Crystal record: CsRbGe2Cl6 (Pm)

CsRbGe2Cl6 was built from RbGeCl3 (P21/m) by replacing 50% of the Rb by Cs in an ordered pattern.

The geometry is from PBEsol (GPAW, 450 eV cutoff) under symmetry constraints. Single-point runs followed with the hybrid HSE06@PBE (GPAW). Values from the machine-learned potential PET-OMat-S and r2SCAN (VASP) follow a separate relaxation.

Computing times, on virtual CPUs of a shared server
Method | k-points | One run
PBEsol (GPAW) | 5×4×4 | 3.3 min on 2 CPUs
r2SCAN (VASP) | 5×4×4 | not given
HSE06@PBE (GPAW) | 3×2×2 | 94 s on 2 CPUs
PET-OMat-S | n/a | under 1 s on 1 CPU
One run is the wall time to compute the 10-atom cell from scratch, at fixed geometry with those k-points, plus any analysis of its bands, orbitals and charges, which differs between methods.

The HSE06@PBE k-mesh misses a band edge, which was reached by a step of 0.22 eV along the PBEsol bands.

The crystal is monoclinic (Pm). Its primitive cell in POSCAR format:
CsRbGe2Cl6
1.0
5.8295 0 -0.0252
0 7.0128 0
-2.2086 0 7.6383
Cl Ge Cs Rb
6 2 1 1
Direct
0.6724 0.25 0.1365
0.3315 0.75 0.8831
0.8148 0.5085 0.6806
0.1856 0.0012 0.3092
0.8148 0.9915 0.6806
0.1856 0.4988 0.3092
0.0606 0.25 0.1103
0.9321 0.75 0.888
0.3233 0.25 0.7046
0.6792 0.75 0.298

Band gap (eV): PBEsol gives 3.59, HSE06@PBE gives 4.62, r2SCAN gives 4.15
Formation energy (eV/atom): PBEsol gives −1.384, PET-OMat-S gives −1.517, r2SCAN gives −1.509
Volume per atom (Å³): PBEsol gives 31.19, PET-OMat-S gives 36.12, r2SCAN gives 32.73
Bulk modulus (GPa): PET-OMat-S gives 6
Harmonic-mean electron mass (m_e): PBEsol gives 1.167, r2SCAN gives 1.381

In PBEsol the gap is nearly direct; the valence edge is mainly Cl p and Ge s; the conduction edge is mainly Ge p and Cl p.

At 0 K, PET-OMat-S finds a vibration that is very soft or unstable.